Relaxed structures: CsRb2MgBr5

Films of CsRb2MgBr5 with (100) faces were cut to different thicknesses. Each has the bulk's composition, and bare surfaces. Indices refer to the conventional cell of the ordered crystal (Immm). The in-plane lattice was held at the bulk's, and all atoms relaxed.

CsRb2MgBr5 (Immm), relaxed in HSE06:
{"group": "Immm", "cell": {"a": 5.317, "b": 8.001, "c": 16.066}, "sites": [["Br", "2d", 0, 0.5, 0], ["Br", "8l", 0, 0.237, 0.3792], ["Cs", "2a", 0, 0, 0], ["Mg", "2c", 0, 0, 0.5], ["Rb", "4j", 0, 0.5, 0.2091]]}

CsRb2MgBr5 (Immm), relaxed in r2SCAN+SOC:
{"group": "Immm", "cell": {"a": 5.282, "b": 7.94, "c": 16.024}, "sites": [["Br", "2d", 0, 0.5, 0], ["Br", "8l", 0, 0.2391, 0.3789], ["Cs", "2a", 0, 0, 0], ["Mg", "2c", 0, 0, 0.5], ["Rb", "4j", 0, 0.5, 0.2091]]}

The (100) surface of CsRb2MgBr5 (Immm), 5.2 Å film, relaxed in HSE06:
18
Lattice="16.0663 0 0 0 8.0018 0 0 0 15.6201" pbc="T T F"
Br 8.033 0 5.643
Rb 4.414 0 6.396
Rb 11.652 0 6.396
Cs 8.033 4.001 6.634
Br 1.877 2.18 6.962
Br 14.189 2.18 6.962
Br 1.877 5.822 6.962
Br 14.189 5.822 6.962
Mg 0 4.001 7.39
Mg 8.033 0 8.23
Br 6.156 1.821 8.658
Br 9.91 1.821 8.658
Br 6.156 6.181 8.658
Br 9.91 6.181 8.658
Cs 0 0 8.986
Rb 3.619 4.001 9.224
Rb 12.447 4.001 9.224
Br 0 4.001 9.977

The (100) surface of CsRb2MgBr5 (Immm), 5.2 Å film, relaxed in PBEsol:
18
Lattice="15.8801 0 0 0 7.7986 0 0 0 15.6201" pbc="T T F"
Br 7.94 0 5.697
Rb 4.418 0 6.424
Rb 11.462 0 6.424
Cs 7.94 3.899 6.667
Br 1.87 2.09 6.931
Br 14.01 2.09 6.931
Br 1.87 5.709 6.931
Br 14.01 5.709 6.931
Mg 0 3.899 7.336
Mg 7.94 0 8.284
Br 6.07 1.809 8.689
Br 9.81 1.809 8.689
Br 6.07 5.989 8.689
Br 9.81 5.989 8.689
Cs 0 0 8.953
Rb 3.522 3.899 9.196
Rb 12.358 3.899 9.196
Br 0 3.899 9.923

The (100) surface of CsRb2MgBr5 (Immm), 5.2 Å film, relaxed in r2SCAN:
18
Lattice="16.0248 0 0 0 7.9406 0 0 0 15.6201" pbc="T T F"
Br 8.012 0 5.663
Rb 4.422 0 6.391
Rb 11.603 0 6.391
Cs 8.012 3.97 6.601
Br 1.877 2.148 6.952
Br 14.148 2.148 6.952
Br 1.877 5.793 6.952
Br 14.148 5.793 6.952
Mg 0 3.97 7.364
Mg 8.012 0 8.256
Br 6.135 1.822 8.668
Br 9.889 1.822 8.668
Br 6.135 6.118 8.668
Br 9.889 6.118 8.668
Cs 0 0 9.019
Rb 3.59 3.97 9.229
Rb 12.434 3.97 9.229
Br 0 3.97 9.957

The (100) surface of CsRb2MgBr5 (Immm), 7.9 Å film, relaxed in HSE06:
27
Lattice="16.0663 0 0 0 8.0018 0 0 0 18.2401" pbc="T T F"
Br 8.033 0 6.418
Br 1.904 2.165 6.425
Br 14.162 2.165 6.425
Br 1.904 5.836 6.425
Br 14.162 5.836 6.425
Rb 4.416 0 6.532
Rb 11.65 0 6.532
Mg 0 4.001 6.562
Cs 8.033 4.001 6.884
Cs 0 0 9.12
Mg 8.033 0 9.12
Br 6.064 1.902 9.12
Br 10.003 1.902 9.12
Br 0 4.001 9.12
Rb 3.247 4.001 9.12
Rb 12.819 4.001 9.12
Br 6.064 6.1 9.12
Br 10.003 6.1 9.12
Cs 8.033 4.001 11.356
Rb 4.416 0 11.708
Rb 11.65 0 11.708
Mg 0 4.001 11.678
Br 8.033 0 11.822
Br 1.904 2.165 11.815
Br 14.162 2.165 11.815
Br 1.904 5.836 11.815
Br 14.162 5.836 11.815

The (100) surface of CsRb2MgBr5 (Immm), 7.9 Å film, relaxed in PBEsol:
27
Lattice="15.8801 0 0 0 7.7986 0 0 0 18.2401" pbc="T T F"
Br 7.94 0 6.436
Br 1.894 2.073 6.473
Br 13.987 2.073 6.473
Br 1.894 5.726 6.473
Br 13.987 5.726 6.473
Rb 4.401 0 6.586
Rb 11.479 0 6.586
Mg 0 3.899 6.576
Cs 7.94 3.899 6.922
Cs 0 0 9.12
Mg 7.94 0 9.12
Br 5.987 1.881 9.12
Br 9.893 1.881 9.12
Br 0 3.899 9.12
Rb 3.192 3.899 9.12
Rb 12.688 3.899 9.12
Br 5.987 5.917 9.12
Br 9.893 5.917 9.12
Cs 7.94 3.899 11.318
Rb 4.401 0 11.654
Rb 11.479 0 11.654
Mg 0 3.899 11.664
Br 7.94 0 11.804
Br 1.894 2.073 11.767
Br 13.987 2.073 11.767
Br 1.894 5.726 11.767
Br 13.987 5.726 11.767

The (100) surface of CsRb2MgBr5 (Immm), 7.9 Å film, relaxed in r2SCAN:
27
Lattice="16.0248 0 0 0 7.9406 0 0 0 18.2401" pbc="T T F"
Br 8.012 0 6.418
Br 1.903 2.131 6.442
Br 14.122 2.131 6.442
Br 1.903 5.809 6.442
Br 14.122 5.809 6.442
Rb 4.428 0 6.551
Rb 11.597 0 6.551
Mg 0 3.97 6.571
Cs 8.012 3.97 6.867
Cs 0 0 9.12
Mg 8.012 0 9.12
Br 6.042 1.898 9.12
Br 9.982 1.898 9.12
Br 0 3.97 9.12
Rb 3.243 3.97 9.12
Rb 12.782 3.97 9.12
Br 6.042 6.043 9.12
Br 9.982 6.043 9.12
Cs 8.012 3.97 11.373
Rb 4.428 0 11.689
Rb 11.597 0 11.689
Mg 0 3.97 11.67
Br 8.012 0 11.822
Br 1.903 2.131 11.798
Br 14.122 2.131 11.798
Br 1.903 5.809 11.798
Br 14.122 5.809 11.798

The (100) surface of CsRb2MgBr5 (Immm), 10.5 Å film, relaxed in HSE06:
36
Lattice="16.0663 0 0 0 8.0018 0 0 0 20.8602" pbc="T T F"
Br 8.033 0 6.045
Rb 4.445 0 6.415
Rb 11.622 0 6.415
Br 1.879 2.17 6.631
Br 14.187 2.17 6.631
Br 1.879 5.832 6.631
Br 14.187 5.832 6.631
Cs 8.033 4.001 6.768
Mg 0 4.001 6.865
Mg 8.033 0 8.693
Br 6.057 1.884 8.833
Br 10.01 1.884 8.833
Br 6.057 6.118 8.833
Br 10.01 6.118 8.833
Cs 0 0 8.929
Rb 3.334 4.001 9.177
Rb 12.733 4.001 9.177
Br 0 4.001 9.479
Br 8.033 0 11.382
Rb 4.699 0 11.684
Rb 11.367 0 11.684
Cs 8.033 4.001 11.931
Br 1.977 2.117 12.027
Br 14.09 2.117 12.027
Br 1.977 5.885 12.027
Br 14.09 5.885 12.027
Mg 0 4.001 12.168
Mg 8.033 0 13.995
Cs 0 0 14.092
Br 6.154 1.831 14.229
Br 9.912 1.831 14.229
Br 6.154 6.171 14.229
Br 9.912 6.171 14.229
Rb 3.588 4.001 14.446
Rb 12.478 4.001 14.446
Br 0 4.001 14.815

The (100) surface of CsRb2MgBr5 (Immm), 10.5 Å film, relaxed in PBEsol:
36
Lattice="15.8801 0 0 0 7.7986 0 0 0 20.8602" pbc="T T F"
Br 7.94 0 6.092
Rb 4.429 0 6.489
Rb 11.452 0 6.489
Br 1.87 2.076 6.691
Br 14.01 2.076 6.691
Br 1.87 5.723 6.691
Br 14.01 5.723 6.691
Cs 7.94 3.899 6.82
Mg 0 3.899 6.885
Mg 7.94 0 8.724
Br 5.981 1.869 8.873
Br 9.9 1.869 8.873
Br 5.981 5.93 8.873
Br 9.9 5.93 8.873
Cs 0 0 8.992
Rb 3.276 3.899 9.199
Rb 12.604 3.899 9.199
Br 0 3.899 9.486
Br 7.94 0 11.374
Rb 4.664 0 11.661
Rb 11.216 0 11.661
Cs 7.94 3.899 11.868
Br 1.959 2.031 11.987
Br 13.921 2.031 11.987
Br 1.959 5.768 11.987
Br 13.921 5.768 11.987
Mg 0 3.899 12.136
Cs 0 0 14.04
Mg 7.94 0 13.975
Br 6.07 1.823 14.169
Br 9.81 1.823 14.169
Br 6.07 5.975 14.169
Br 9.81 5.975 14.169
Rb 3.511 3.899 14.371
Rb 12.369 3.899 14.371
Br 0 3.899 14.769

The (100) surface of CsRb2MgBr5 (Immm), 10.5 Å film, relaxed in r2SCAN:
36
Lattice="16.0248 0 0 0 7.9406 0 0 0 20.8602" pbc="T T F"
Br 8.012 0 6.073
Rb 4.444 0 6.441
Rb 11.581 0 6.441
Br 1.879 2.135 6.66
Br 14.146 2.135 6.66
Cs 8.012 3.97 6.747
Br 1.879 5.806 6.66
Br 14.146 5.806 6.66
Mg 0 3.97 6.873
Mg 8.012 0 8.719
Br 6.038 1.889 8.859
Br 9.986 1.889 8.859
Br 6.038 6.052 8.859
Br 9.986 6.052 8.859
Cs 0 0 9.027
Rb 3.323 3.97 9.2
Rb 12.701 3.97 9.2
Br 0 3.97 9.478
Br 8.012 0 11.382
Rb 4.689 0 11.66
Rb 11.336 0 11.66
Cs 8.012 3.97 11.833
Br 1.974 2.081 12.001
Br 14.051 2.081 12.001
Br 1.974 5.859 12.001
Br 14.051 5.859 12.001
Mg 0 3.97 12.141
Mg 8.012 0 13.987
Cs 0 0 14.114
Br 6.133 1.836 14.201
Br 9.891 1.836 14.201
Br 6.133 6.105 14.201
Br 9.891 6.105 14.201
Rb 3.569 3.97 14.419
Rb 12.456 3.97 14.419
Br 0 3.97 14.787

The (100) surface of CsRb2MgBr5 (Immm), 10.5 Å film, relaxed in r2SCAN+SOC:
36
Lattice="16.0234 0 0 0 7.9399 0 0 0 20.8602" pbc="T T F"
Br 8.012 0 6.07
Rb 4.444 0 6.439
Rb 11.58 0 6.439
Br 1.879 2.134 6.66
Br 14.144 2.134 6.66
Cs 8.012 3.97 6.745
Br 1.879 5.806 6.66
Br 14.144 5.806 6.66
Mg 0 3.97 6.874
Mg 8.012 0 8.719
Br 6.038 1.889 8.858
Br 9.986 1.889 8.858
Br 6.038 6.051 8.858
Br 9.986 6.051 8.858
Cs 0 0 9.027
Rb 3.323 3.97 9.201
Rb 12.7 3.97 9.201
Br 0 3.97 9.479
Br 8.012 0 11.381
Rb 4.689 0 11.659
Rb 11.335 0 11.659
Cs 8.012 3.97 11.833
Br 1.974 2.081 12.003
Br 14.049 2.081 12.003
Br 1.974 5.859 12.003
Br 14.049 5.859 12.003
Mg 0 3.97 12.141
Mg 8.012 0 13.986
Cs 0 0 14.115
Br 6.133 1.836 14.2
Br 9.891 1.836 14.2
Br 6.133 6.104 14.2
Br 9.891 6.104 14.2
Rb 3.568 3.97 14.421
Rb 12.455 3.97 14.421
Br 0 3.97 14.79
